Relaxed structures: AgAlSSe

In AgAlSSe, every Ag atom was replaced by Li, Na or Cu. Each began in the structure of AgAlSSe, and the atoms and the lattice relaxed within its symmetry.

AgAlSSe (R3m), relaxed in LDA (GPAW):
{"group": "R3m", "cell": {"a": 4.003, "c": 19.219}, "sites": [["Ag", "3a", 0, 0, 0.9887], ["Al", "3a", 0, 0, 0.5113], ["S", "3a", 0, 0, 0.623], ["Se", "3a", 0, 0, 0.127]]}

AgAlSSe (R3m), relaxed in revPBE+D3(BJ) (VASP):
{"group": "R3m", "cell": {"a": 3.985, "c": 19.784}, "sites": [["Ag", "3a", 0, 0, 0.0068], ["Al", "3a", 0, 0, 0.4891], ["S", "3a", 0, 0, 0.3813], ["Se", "3a", 0, 0, 0.8728]]}

NaAlSSe (R3m), relaxed in LDA (GPAW):
{"group": "R3m", "cell": {"a": 3.941, "c": 21.759}, "sites": [["Al", "3a", 0, 0, 0.4868], ["Na", "3a", 0, 0, 0.0036], ["S", "3a", 0, 0, 0.3904], ["Se", "3a", 0, 0, 0.8692]]}

NaAlSSe (R3m), relaxed in revPBE+D3(BJ) (VASP):
{"group": "R3m", "cell": {"a": 3.944, "c": 21.909}, "sites": [["Al", "3a", 0, 0, 0.5132], ["Na", "3a", 0, 0, 0.9977], ["S", "3a", 0, 0, 0.6089], ["Se", "3a", 0, 0, 0.1302]]}

NaAlSSe (R3m), relaxed in r2SCAN (VASP):
{"group": "R3m", "cell": {"a": 3.997, "c": 22.037}, "sites": [["Al", "3a", 0, 0, 0.5134], ["Na", "3a", 0, 0, 0.9959], ["S", "3a", 0, 0, 0.6087], ["Se", "3a", 0, 0, 0.132]]}

CuAlSSe (R3m), relaxed in LDA (GPAW):
{"group": "R3m", "cell": {"a": 3.8, "c": 18.408}, "sites": [["Al", "3a", 0, 0, 0.5139], ["Cu", "3a", 0, 0, 0.9834], ["S", "3a", 0, 0, 0.6315], ["Se", "3a", 0, 0, 0.1212]]}

CuAlSSe (R3m), relaxed in revPBE+D3(BJ) (VASP):
{"group": "R3m", "cell": {"a": 3.823, "c": 18.401}, "sites": [["Al", "3a", 0, 0, 0.5143], ["Cu", "3a", 0, 0, 0.9814], ["S", "3a", 0, 0, 0.6319], ["Se", "3a", 0, 0, 0.1224]]}

NaAlSSe (R3m), held on the lattice of AgAlSSe, relaxed in LDA (GPAW):
{"group": "R3m", "cell": {"a": 4.002, "c": 19.219}, "sites": [["Al", "3a", 0, 0, 0.4899], ["Na", "3a", 0, 0, 0.0077], ["S", "3a", 0, 0, 0.3816], ["Se", "3a", 0, 0, 0.8708]]}

NaAlSSe (R3m), held on the lattice of AgAlSSe, relaxed in revPBE+D3(BJ) (VASP):
{"group": "R3m", "cell": {"a": 3.985, "c": 19.786}, "sites": [["Al", "3a", 0, 0, 0.4893], ["Na", "3a", 0, 0, 0.0054], ["S", "3a", 0, 0, 0.3842], ["Se", "3a", 0, 0, 0.871]]}

NaAlSSe (R3m), held on the lattice of AgAlSSe, relaxed in r2SCAN (VASP):
{"group": "R3m", "cell": {"a": 4.024, "c": 20.049}, "sites": [["Al", "3a", 0, 0, 0.5109], ["Na", "3a", 0, 0, 0.9943], ["S", "3a", 0, 0, 0.6148], ["Se", "3a", 0, 0, 0.13]]}

NaAlSSe (R3m), held on the lattice of AgAlSSe, relaxed in PBE (CP2K):
{"group": "R3m", "cell": {"a": 4.083, "c": 20.045}, "sites": [["Al", "3a", 0, 0, 0.5113], ["Na", "3a", 0, 0, 0.9929], ["S", "3a", 0, 0, 0.6158], ["Se", "3a", 0, 0, 0.1301]]}
